Relaxed structures: GeBiSbTe4

Biaxial strain was applied to GeBiSbTe4 in the (0001) plane. Positive strain is tensile. Indices refer to the conventional cell of the ordered crystal (R3m). The atoms and the rest of the lattice relaxed, so that the only stress is the imposed one.

GeBiSbTe4 (R3m), -2% biaxial strain in the (0001) plane, relaxed in rev-vdW-DF2 (VASP):
{"group": "R3m", "cell": {"a": 4.228, "c": 42.517}, "sites": [["Bi", "3a", 0, 0, 0.5724], ["Ge", "3a", 0, 0, 0.4289], ["Sb", "3a", 0, 0, 0.0038], ["Te", "3a", 0, 0, 0.1294], ["Te", "3a", 0, 0, 0.2904], ["Te", "3a", 0, 0, 0.7121], ["Te", "3a", 0, 0, 0.863]]}

GeBiSbTe4 (R3m), -1% biaxial strain in the (0001) plane, relaxed in rev-vdW-DF2 (VASP):
{"group": "R3m", "cell": {"a": 4.271, "c": 42.022}, "sites": [["Bi", "3a", 0, 0, 0.5722], ["Ge", "3a", 0, 0, 0.4292], ["Sb", "3a", 0, 0, 0.0038], ["Te", "3a", 0, 0, 0.1297], ["Te", "3a", 0, 0, 0.2903], ["Te", "3a", 0, 0, 0.7121], ["Te", "3a", 0, 0, 0.8627]]}

GeBiSbTe4 (R3m), +1% biaxial strain in the (0001) plane, relaxed in rev-vdW-DF2 (VASP):
{"group": "R3m", "cell": {"a": 4.358, "c": 41.108}, "sites": [["Bi", "3a", 0, 0, 0.5718], ["Ge", "3a", 0, 0, 0.4296], ["Sb", "3a", 0, 0, 0.0038], ["Te", "3a", 0, 0, 0.1301], ["Te", "3a", 0, 0, 0.2902], ["Te", "3a", 0, 0, 0.7121], ["Te", "3a", 0, 0, 0.8623]]}

GeBiSbTe4 (R3m), +2% biaxial strain in the (0001) plane, relaxed in rev-vdW-DF2 (VASP):
{"group": "R3m", "cell": {"a": 4.401, "c": 40.664}, "sites": [["Bi", "3a", 0, 0, 0.5716], ["Ge", "3a", 0, 0, 0.4299], ["Sb", "3a", 0, 0, 0.0038], ["Te", "3a", 0, 0, 0.1303], ["Te", "3a", 0, 0, 0.2901], ["Te", "3a", 0, 0, 0.7121], ["Te", "3a", 0, 0, 0.8622]]}

GeBiSbTe4 (R3m), +2% biaxial strain in the (0001) plane, other dimensions held, relaxed in rev-vdW-DF2 (VASP) (doubtful):
{"group": "R3m", "cell": {"a": 4.401, "c": 41.556}, "sites": [["Bi", "3a", 0, 0, 0.5725], ["Ge", "3a", 0, 0, 0.4295], ["Sb", "3a", 0, 0, 0.0035], ["Te", "3a", 0, 0, 0.1294], ["Te", "3a", 0, 0, 0.2903], ["Te", "3a", 0, 0, 0.7111], ["Te", "3a", 0, 0, 0.8637]]}
